Relaxed structures: AlBN2

In AlBN2, every Al atom was replaced by Sc, In or Sb. Each began in the structure of AlBN2, and the atoms and the lattice relaxed within its symmetry.

SbBN2 (Amm2), held on the lattice of AlBN2, relaxed in rev-vdW-DF2 (VASP):
{"group": "Amm2", "cell": {"a": 2.789, "b": 6.117, "c": 4.992}, "sites": [["B", "2b", 0.5, 0, 0.5106], ["N", "2a", 0, 0, 0.5947], ["N", "2b", 0.5, 0, 0.2447], ["Sb", "2a", 0, 0, 0.9834]]}
